Tetragonal CuSn5O6 from first principles

This crystal was derived from MgSn5O6 (P4mm; itself made from SnO by substitution) by replacing Mg by Cu.

How was it computed?
The geometry is from PBE+D3(BJ) (VASP, 520 eV cutoff) under symmetry constraints.

Computing times, on virtual CPUs of a shared server
Method | k-points | One run
PBE+D3(BJ) (VASP) | 8×8×2 | 3.3 min on 2 CPUs
One run is the wall time to compute the 12-atom cell from scratch, at fixed geometry with those k-points, plus any analysis of its bands, orbitals and charges, which differs between methods.

The density of states is a broadened average over interpolated bands, and can be 20% or more from the value at the Fermi level itself. The orbitals' densities at the program's own Fermi level add up to more than the PBE+D3(BJ) density of states. Two such values in three are over 10% too low, and some by half.

Where are the atoms?
The crystal is tetragonal, P4mm (No. 99), with a = 3.840 Å, c = 13.617 Å. Its sites are O 2c (0, 1/2, 0.9806), 2c (0, 1/2, 0.3292), 2c (0, 1/2, 0.6752); Cu 1b (1/2, 1/2, 0.9542); Sn 1a (0, 0, 0.0644), 1b (1/2, 1/2, 0.2428), 1a (0, 0, 0.4140), 1b (1/2, 1/2, 0.5913), 1a (0, 0, 0.7633).

What does the calculation predict?
Property | PBE+D3(BJ)
Formation energy (eV/atom) | −1.193
Volume per atom (Å³) | 16.73
Density of states within 0.4 eV of E_F (states/eV per atom) | 0.14

It has no band gap in PBE+D3(BJ), and the states at the Fermi level are mainly O p, Cu d and Sn s.